Relaxed structures: Ti2TaMoSe8

Biaxial strain was applied to Ti2TaMoSe8 in the (010) plane. Positive strain is tensile. Indices refer to the conventional cell of the ordered crystal (Pmm2). On the hexagonal axes of the simpler crystal in which Mo and Ta aren't told apart, (010) is of the type {0001}. The atoms and the rest of the lattice relaxed, so that the only stress is the imposed one.

Ti2TaMoSe8 (Pmm2), relaxed in LDA (SIESTA):
{"group": "Pmm2", "cell": {"a": 3.377, "b": 12.294, "c": 5.856}, "sites": [["Mo", "1b", 0, 0.5, 0.6649], ["Se", "2g", 0, 0.1315, 0.6676], ["Se", "2g", 0, 0.3648, 0.3351], ["Se", "2h", 0.5, 0.1315, 0.1674], ["Se", "2h", 0.5, 0.3664, 0.8293], ["Ta", "1d", 0.5, 0.5, 0.1672], ["Ti", "1a", 0, 0, 0.3345], ["Ti", "1c", 0.5, 0, 0.8346]]}

Ti2TaMoSe8 (Pmm2), -2.4% biaxial strain in the (010) plane, relaxed in rev-vdW-DF2 (VASP):
{"group": "Pmm2", "cell": {"a": 3.344, "b": 12.9, "c": 5.8}, "sites": [["Mo", "1b", 0, 0.5, 0.6653], ["Se", "2g", 0, 0.128, 0.6669], ["Se", "2g", 0, 0.3681, 0.336], ["Se", "2h", 0.5, 0.128, 0.1668], ["Se", "2h", 0.5, 0.3701, 0.8293], ["Ta", "1d", 0.5, 0.5, 0.1685], ["Ti", "1a", 0, 0, 0.3339], ["Ti", "1c", 0.5, 0, 0.8341]]}

Ti2TaMoSe8 (Pmm2), -2.4% biaxial strain in the (010) plane, relaxed in LDA (SIESTA):
{"group": "Pmm2", "cell": {"a": 3.296, "b": 12.454, "c": 5.715}, "sites": [["Mo", "1b", 0, 0.5, 0.6654], ["Se", "2g", 0, 0.1319, 0.6676], ["Se", "2g", 0, 0.364, 0.3347], ["Se", "2h", 0.5, 0.1318, 0.1676], ["Se", "2h", 0.5, 0.3654, 0.8292], ["Ta", "1d", 0.5, 0.5, 0.1665], ["Ti", "1a", 0, 0, 0.3349], ["Ti", "1c", 0.5, 0, 0.835]]}

Ti2TaMoSe8 (Pmm2), -1.2% biaxial strain in the (010) plane, relaxed in rev-vdW-DF2 (VASP):
{"group": "Pmm2", "cell": {"a": 3.385, "b": 12.8, "c": 5.872}, "sites": [["Mo", "1b", 0, 0.5, 0.665], ["Se", "2g", 0, 0.128, 0.667], ["Se", "2g", 0, 0.3683, 0.3361], ["Se", "2h", 0.5, 0.128, 0.1668], ["Se", "2h", 0.5, 0.3704, 0.8293], ["Ta", "1d", 0.5, 0.5, 0.1686], ["Ti", "1a", 0, 0, 0.3339], ["Ti", "1c", 0.5, 0, 0.834]]}

Ti2TaMoSe8 (Pmm2), -1.2% biaxial strain in the (010) plane, relaxed in LDA (SIESTA):
{"group": "Pmm2", "cell": {"a": 3.337, "b": 12.373, "c": 5.785}, "sites": [["Mo", "1b", 0, 0.5, 0.6646], ["Se", "2g", 0, 0.1317, 0.6681], ["Se", "2g", 0, 0.3644, 0.3344], ["Se", "2h", 0.5, 0.1317, 0.168], ["Se", "2h", 0.5, 0.3659, 0.8288], ["Ta", "1d", 0.5, 0.5, 0.1665], ["Ti", "1a", 0, 0, 0.3352], ["Ti", "1c", 0.5, 0, 0.8353]]}

Ti2TaMoSe8 (Pmm2), +1.2% biaxial strain in the (010) plane, relaxed in rev-vdW-DF2 (VASP):
{"group": "Pmm2", "cell": {"a": 3.467, "b": 12.628, "c": 6.014}, "sites": [["Mo", "1b", 0, 0.5, 0.6653], ["Se", "2g", 0, 0.1278, 0.6665], ["Se", "2g", 0, 0.3689, 0.3369], ["Se", "2h", 0.5, 0.1279, 0.1662], ["Se", "2h", 0.5, 0.3712, 0.8299], ["Ta", "1d", 0.5, 0.5, 0.1693], ["Ti", "1a", 0, 0, 0.3332], ["Ti", "1c", 0.5, 0, 0.8333]]}

Ti2TaMoSe8 (Pmm2), +1.2% biaxial strain in the (010) plane, relaxed in LDA (SIESTA):
{"group": "Pmm2", "cell": {"a": 3.418, "b": 12.215, "c": 5.926}, "sites": [["Mo", "1b", 0, 0.5, 0.6653], ["Se", "2g", 0, 0.1314, 0.667], ["Se", "2g", 0, 0.3651, 0.3358], ["Se", "2h", 0.5, 0.1314, 0.1669], ["Se", "2h", 0.5, 0.3669, 0.8298], ["Ta", "1d", 0.5, 0.5, 0.168], ["Ti", "1a", 0, 0, 0.3338], ["Ti", "1c", 0.5, 0, 0.834]]}

Ti2TaMoSe8 (Pmm2), +2.4% biaxial strain in the (010) plane, relaxed in rev-vdW-DF2 (VASP):
{"group": "Pmm2", "cell": {"a": 3.508, "b": 12.553, "c": 6.086}, "sites": [["Mo", "1b", 0, 0.5, 0.6653], ["Se", "2g", 0, 0.1277, 0.6664], ["Se", "2g", 0, 0.3693, 0.337], ["Se", "2h", 0.5, 0.1278, 0.1662], ["Se", "2h", 0.5, 0.3716, 0.8299], ["Ta", "1d", 0.5, 0.5, 0.1694], ["Ti", "1a", 0, 0, 0.3331], ["Ti", "1c", 0.5, 0, 0.8332]]}

Ti2TaMoSe8 (Pmm2), +2.4% biaxial strain in the (010) plane, relaxed in LDA (SIESTA):
{"group": "Pmm2", "cell": {"a": 3.458, "b": 12.138, "c": 5.996}, "sites": [["Mo", "1b", 0, 0.5, 0.6645], ["Se", "2g", 0, 0.1313, 0.6677], ["Se", "2g", 0, 0.3654, 0.3352], ["Se", "2h", 0.5, 0.1313, 0.1675], ["Se", "2h", 0.5, 0.3673, 0.8292], ["Ta", "1d", 0.5, 0.5, 0.1673], ["Ti", "1a", 0, 0, 0.3344], ["Ti", "1c", 0.5, 0, 0.8346]]}

Ti2TaMoSe8 (Pmm2), +2.4% biaxial strain in the (010) plane, other dimensions held, relaxed in rev-vdW-DF2 (VASP):
{"group": "Pmm2", "cell": {"a": 3.508, "b": 12.708, "c": 6.086}, "sites": [["Mo", "1b", 0, 0.5, 0.6653], ["Se", "2g", 0, 0.1264, 0.6664], ["Se", "2g", 0, 0.3707, 0.3368], ["Se", "2h", 0.5, 0.1265, 0.1662], ["Se", "2h", 0.5, 0.373, 0.83], ["Ta", "1d", 0.5, 0.5, 0.1695], ["Ti", "1a", 0, 0, 0.3331], ["Ti", "1c", 0.5, 0, 0.8332]]}

Ti2TaMoSe8 (Pmm2), +2.4% biaxial strain in the (010) plane, other dimensions held, relaxed in LDA (SIESTA):
{"group": "Pmm2", "cell": {"a": 3.458, "b": 12.288, "c": 5.996}, "sites": [["Mo", "1b", 0, 0.5, 0.6647], ["Se", "2g", 0, 0.1301, 0.6675], ["Se", "2g", 0, 0.3668, 0.3353], ["Se", "2h", 0.5, 0.1301, 0.1673], ["Se", "2h", 0.5, 0.3687, 0.8295], ["Ta", "1d", 0.5, 0.5, 0.1678], ["Ti", "1a", 0, 0, 0.3342], ["Ti", "1c", 0.5, 0, 0.8343]]}
